Hexagonal BaCdPb from first principles

BaCdPb was derived from BaZnSn (P63/mmc) by replacing Zn by Cd, then replacing Sn by Pb.

How was it computed?
The geometry is from r2SCAN (our DFT code, 500 eV cutoff) under symmetry constraints. Single-point runs followed with all-electron PBEsol+SOC (FLEUR). Values from PBEsol (our DFT code) and the machine-learned potential PET-OMAD-S follow a separate relaxation.

Computing times, on virtual CPUs of a shared AMD EPYC server
Method | k-points | One run
r2SCAN (our DFT code) | 9×9×4 | 54 s on 1 CPU
r2SCAN (VASP) | 9×9×4 | not given
PBEsol (our DFT code) | 9×9×4 | 32 s on 1 CPU
PBEsol+SOC (FLEUR) | 9×9×4 | not given
mBEEF (VASP) | 9×9×4 | not given
r2SCAN+SOC (our DFT code) | 9×9×4 | 50 s on 2 CPUs
HSE06 (our DFT code) | 7×7×3 | 36 s on 4 CPUs
PET-OMAD-S | n/a | under 1 s on 1 CPU
One run is the wall time to compute the 6-atom cell from scratch, at fixed geometry with those k-points, plus any analysis of its bands, orbitals and charges, which differs between methods.

A machine-learned potential finds that this structure, once disturbed, distorts and gains at least 34 meV per atom. The density of states is a broadened average over interpolated bands, and can be 20% or more from the value at the Fermi level itself.

Where are the atoms?
The crystal is hexagonal (P63/mmc). Its primitive cell in POSCAR format:
BaCdPb
1.0
5.0558 0 0
-2.5279 4.3784 0
0 0 9.6891
Cd Pb Ba
2 2 2
Direct
0.3333 0.6667 0.25
0.6667 0.3333 0.75
0.3333 0.6667 0.75
0.6667 0.3333 0.25
0 0 0
0 0 0.5

What is known of its stability?
At 0 K, r2SCAN finds it unstable, with imaginary vibration at the zone centre (down to 28i cm⁻¹).

What does the calculation predict?
Formation energy (eV/atom): r2SCAN gives −0.607, PBEsol gives −0.473, PET-OMAD-S gives −0.447
Volume per atom (Å³): r2SCAN gives 35.75, PBEsol gives 33.53, PET-OMAD-S gives 33.40
Bulk modulus (GPa): PBEsol gives 29, PET-OMAD-S gives 26
Density of states at E_F (states/eV per atom): r2SCAN gives 0.07, PBEsol gives 0.19, PBEsol+SOC gives 0.20
Shear modulus (GPa): PBEsol gives 20, PET-OMAD-S gives 17
Debye temperature from elasticity (K): PBEsol gives 167, PET-OMAD-S gives 155

It has no band gap in r2SCAN.